Tetragonal Sc2Ga from first principles

Sc2Ga was modelled from Y2Ga (I4/mmm) by replacing Y by Sc.

r2SCAN: meta-GGA DFT (our DFT code), gave the structure
HSE06: hybrid DFT (our DFT code), relaxed for itself

Computing times, on virtual CPUs of a shared AMD EPYC server
Method | k-points | One run
r2SCAN (our DFT code) | 10×10×10 | 23 s on 1 CPU
SCAN (GPAW) | 10×10×10 | not given
HSE06 (our DFT code) | 8×8×8 | 40 s on 2 CPUs
One run is the wall time to compute the 3-atom cell from scratch, at fixed geometry with those k-points, plus any analysis of its bands, orbitals and charges, which differs between methods.

The plasma energy is the unscreened one, from the bands' slopes on the Fermi surface, which was sampled on a fine grid of its own, and not on the k-mesh. It is not the plasmon's energy, which is shifted by transitions between bands. Among metals that have been measured, Drude fits to optical data mostly come within 10% of such values for simple and noble metals. They are up to about 40% lower for transition metals and their compounds, and lower still for strongly correlated ones. The mean over directions is a root mean square. The resistivity is only the part that phonons cause in a perfect, ordered crystal, by the Boltzmann equation with harmonic phonons and no thermal expansion. In tests, half of 74 compounds measured 1.1 to 2 times r2SCAN's value, or 1.2 to 2.1 times PBEsol's, in part from their defects. A quarter measured more, carbides often several times as much, and a few about a third less than was computed. The mean over directions is the inverse of the mean conductivity, and is near a polycrystal's value. HSE06 tends to make a metal's bands too wide and its moments too large, so a GGA is often nearer to measurement.

The crystal is tetragonal, I4/mmm (No. 139), with a = 3.166 Å, c = 12.461 Å. Its sites are Ga 2a (0, 0, 0); Sc 4e (0, 0, 0.3508).

Formation energy (eV/atom): r2SCAN gives −0.461, HSE06 gives −0.451
Volume per atom (Å³): r2SCAN gives 20.81, HSE06 gives 20.94
Resistivity from phonons at 300 K (mean over directions), in μΩ cm: r2SCAN gives 47.3
Drude plasma energy (mean over directions), in eV: r2SCAN gives 3.44

It has no band gap in r2SCAN, and the states at the Fermi level are mainly Sc d. It has none in HSE06 either. LDA in the program Quantum ESPRESSO disagrees on the volume per atom, giving 19.31 Å³.

At 0 K, r2SCAN finds no imaginary vibration in a supercell of 192 atoms, though the machine-learned potential MACE-MPA-0 finds a vibration that is very soft or unstable.